Relaxed structures: BaMoO3

In BaMoO3, every Mo atom was replaced by Cr or W. Each began in the structure of BaMoO3, and the atoms and the lattice relaxed within its symmetry.

BaCrO3 (Pm-3m), spin-polarized, not the ground state, unstable to distortion according to a learned potential, relaxed in r2SCAN-L (VASP):
{"group": "Pm-3m", "cell": {"a": 3.923}, "sites": [["Ba", "1a", 0, 0, 0], ["Cr", "1b", 0.5, 0.5, 0.5], ["O", "3c", 0, 0.5, 0.5]]}

BaCrO3 (Pm-3m), spin-polarized, not the ground state, unstable to distortion according to a learned potential, relaxed in SCAN (VASP):
{"group": "Pm-3m", "cell": {"a": 3.917}, "sites": [["Ba", "1a", 0, 0, 0], ["Cr", "1b", 0.5, 0.5, 0.5], ["O", "3c", 0, 0.5, 0.5]]}

BaWO3 (Pm-3m), relaxed in r2SCAN (our DFT code):
{"group": "Pm-3m", "cell": {"a": 4.042}, "sites": [["Ba", "1a", 0, 0, 0], ["O", "3c", 0, 0.5, 0.5], ["W", "1b", 0.5, 0.5, 0.5]]}

BaWO3 (Pm-3m), relaxed in WC (GPAW):
{"group": "Pm-3m", "cell": {"a": 4.028}, "sites": [["Ba", "1a", 0, 0, 0], ["O", "3c", 0, 0.5, 0.5], ["W", "1b", 0.5, 0.5, 0.5]]}

BaWO3 (Pm-3m), relaxed in SCAN (VASP):
{"group": "Pm-3m", "cell": {"a": 4.038}, "sites": [["Ba", "1a", 0, 0, 0], ["O", "3c", 0, 0.5, 0.5], ["W", "1b", 0.5, 0.5, 0.5]]}

BaWO3 (Pm-3m), relaxed in HSEsol (our DFT code):
{"group": "Pm-3m", "cell": {"a": 3.995}, "sites": [["Ba", "1a", 0, 0, 0], ["O", "3c", 0, 0.5, 0.5], ["W", "1b", 0.5, 0.5, 0.5]]}

BaWO3 (Pm-3m), relaxed in HSE06 (our DFT code):
{"group": "Pm-3m", "cell": {"a": 4.026}, "sites": [["Ba", "1a", 0, 0, 0], ["O", "3c", 0, 0.5, 0.5], ["W", "1b", 0.5, 0.5, 0.5]]}

BaCrO3 (Pm-3m), held on the lattice of BaMoO3, spin-polarized, relaxed in r2SCAN-L (VASP):
{"group": "Pm-3m", "cell": {"a": 4.049}, "sites": [["Ba", "1a", 0, 0, 0], ["Cr", "1b", 0.5, 0.5, 0.5], ["O", "3c", 0, 0.5, 0.5]]}

BaCrO3 (Pm-3m), held on the lattice of BaMoO3, spin-polarized, relaxed in SCAN (VASP):
{"group": "Pm-3m", "cell": {"a": 4.035}, "sites": [["Ba", "1a", 0, 0, 0], ["Cr", "1b", 0.5, 0.5, 0.5], ["O", "3c", 0, 0.5, 0.5]]}
